Orthorhombic IrNiO4 from first principles

The starting structure is that of ReCrO4 (C2/m), with Cr replaced by Ni, and Re replaced by Ir.

VASP relaxed the atoms and the lattice in PBE+U, with PBE PAW potentials (O, Ni_pv, Ir), a 520 eV cutoff, Gaussian smearing of 0.05 eV, U = 6.2 eV on Ni d and 5×5×5 k-points along the computed cell's own vectors. r2SCAN was run once at that geometry, with no U, from the same starting spins. The spins are collinear and spin–orbit coupling is left out, so no moment has an orbital part. An atom's moment is the part within a sphere round it, so the atoms' moments needn't add up to the cell's. In a test, such moments on V to Ni lay typically 0.2 to 0.4 μB from measured ordered moments. In a test, a search of spin orders like the one below ended with antiparallel spins for three in four known antiferromagnets, and with parallel ones for seven in eight ferromagnets.

Computing times, on virtual CPUs of a shared Intel Xeon server
Method | k-points | Work | Runs | Total CPU time
PBE+U (VASP) | 5×5×5 | 1 cell of 12 atoms, relaxed | 14 | 6.8 h
r2SCAN (VASP) | 5×5×5 | 1 cell of 12 atoms, fixed geometry | 1 | 24 min
A total includes any relaxation, mostly from another method's geometry, and further runs for band edges, spin states, other properties or references, whose cells and meshes can differ.

In a metal, r2SCAN tends to overstate moments. The PBE+U formation energy is against the pure elements, each relaxed by the same method but with no U on Ni. It includes the fitted corrections of Wang et al. (2021) that the Materials Project uses: −0.687 eV for each O and −2.541 eV for each Ni. In a test on known compounds, such values lay typically 0.05 eV per atom from measured enthalpies, and over 0.18 in one case of ten. It doesn't show whether the crystal is stable against other compounds.

The crystal is orthorhombic, Cmmm (No. 65), with a = 6.343 Å, b = 6.563 Å, c = 3.117 Å. These and the sites are of the conventional cell, and the computed one has 12 atoms.

Element | Site | Position | Spin moment in PBE+U (μB) | Spin moment in r2SCAN (μB)
O | 4i | 0, 0.1881, 0 | 0.00 | 0.01
O | 4h | 0.2948, 0, 1/2 | 0.01 | 0.07
Ni | 2b | 0, 1/2, 0 | 1.71 | 1.51
Ir | 2d | 0, 0, 1/2 | −0.17 | −0.19

Net spin moment of the 12-atom cell: PBE+U gives 3.08 μB, r2SCAN gives 2.94 μB
Formation energy: PBE+U gives −1.192 eV/atom
Volume: PBE+U gives 10.81 Å³ per atom

In PBE+U the state given has parallel spins, and no gap or one of under 0.1 eV. Its spins started with sizes of 3 μB on Ni and 1 μB on Ir. The crystal was first relaxed from a start with parallel spins, and two other patterns of signs were then tried at that geometry. The first state is the one given. The nearest other had antiparallel spins that cancel, and lay 56 meV per atom of Ni above it. An order that wasn't tried may lie lower. The relaxation kept the symmetry of the atoms and their starting spins. Any distortions of under 0.02 Å were then averaged out. The crystal started in the space group C2/m and ended in Cmmm.